Relaxed structures: TiHfCN

In TiHfCN, every Hf atom was replaced by Si, Ru or Ta. Each began in the structure of TiHfCN, and the atoms and the lattice relaxed within its symmetry.

TiHfCN (P4/mmm), relaxed in LDA (Quantum ESPRESSO):
{"group": "P4/mmm", "cell": {"a": 3.09, "c": 4.415}, "sites": [["C", "1b", 0, 0, 0.5], ["Hf", "1a", 0, 0, 0], ["N", "1c", 0.5, 0.5, 0], ["Ti", "1d", 0.5, 0.5, 0.5]]}

TiSiCN (P4/mmm), unstable to distortion according to a learned potential, relaxed in LDA (Quantum ESPRESSO):
{"group": "P4/mmm", "cell": {"a": 2.956, "c": 4.113}, "sites": [["C", "1b", 0, 0, 0.5], ["N", "1c", 0.5, 0.5, 0], ["Si", "1a", 0, 0, 0], ["Ti", "1d", 0.5, 0.5, 0.5]]}

TiRuCN (P4/mmm), spin-polarized, unstable to distortion according to a learned potential, relaxed in PBEsol (VASP):
{"group": "P4/mmm", "cell": {"a": 3.059, "c": 4.126}, "sites": [["C", "1b", 0, 0, 0.5], ["N", "1c", 0.5, 0.5, 0], ["Ru", "1a", 0, 0, 0], ["Ti", "1d", 0.5, 0.5, 0.5]]}

TiRuCN (P4/mmm), spin-polarized, unstable to distortion according to a learned potential, relaxed in LDA (Quantum ESPRESSO):
{"group": "P4/mmm", "cell": {"a": 3.033, "c": 4.104}, "sites": [["C", "1b", 0, 0, 0.5], ["N", "1c", 0.5, 0.5, 0], ["Ru", "1a", 0, 0, 0], ["Ti", "1d", 0.5, 0.5, 0.5]]}

TiTaCN (P4/mmm), relaxed in PBEsol (VASP):
{"group": "P4/mmm", "cell": {"a": 3.06, "c": 4.352}, "sites": [["C", "1b", 0, 0, 0.5], ["N", "1c", 0.5, 0.5, 0], ["Ta", "1a", 0, 0, 0], ["Ti", "1d", 0.5, 0.5, 0.5]]}

TiTaCN (P4/mmm), relaxed in LDA (Quantum ESPRESSO):
{"group": "P4/mmm", "cell": {"a": 3.039, "c": 4.319}, "sites": [["C", "1b", 0, 0, 0.5], ["N", "1c", 0.5, 0.5, 0], ["Ta", "1a", 0, 0, 0], ["Ti", "1d", 0.5, 0.5, 0.5]]}

TiRuCN (P4/mmm), held on the lattice of TiHfCN, spin-polarized, relaxed in PBEsol (VASP):
{"group": "P4/mmm", "cell": {"a": 3.109, "c": 4.447}, "sites": [["C", "1b", 0, 0, 0.5], ["N", "1c", 0.5, 0.5, 0], ["Ru", "1a", 0, 0, 0], ["Ti", "1d", 0.5, 0.5, 0.5]]}

TiRuCN (P4/mmm), held on the lattice of TiHfCN, spin-polarized, relaxed in LDA (Quantum ESPRESSO):
{"group": "P4/mmm", "cell": {"a": 3.09, "c": 4.415}, "sites": [["C", "1b", 0, 0, 0.5], ["N", "1c", 0.5, 0.5, 0], ["Ru", "1a", 0, 0, 0], ["Ti", "1d", 0.5, 0.5, 0.5]]}
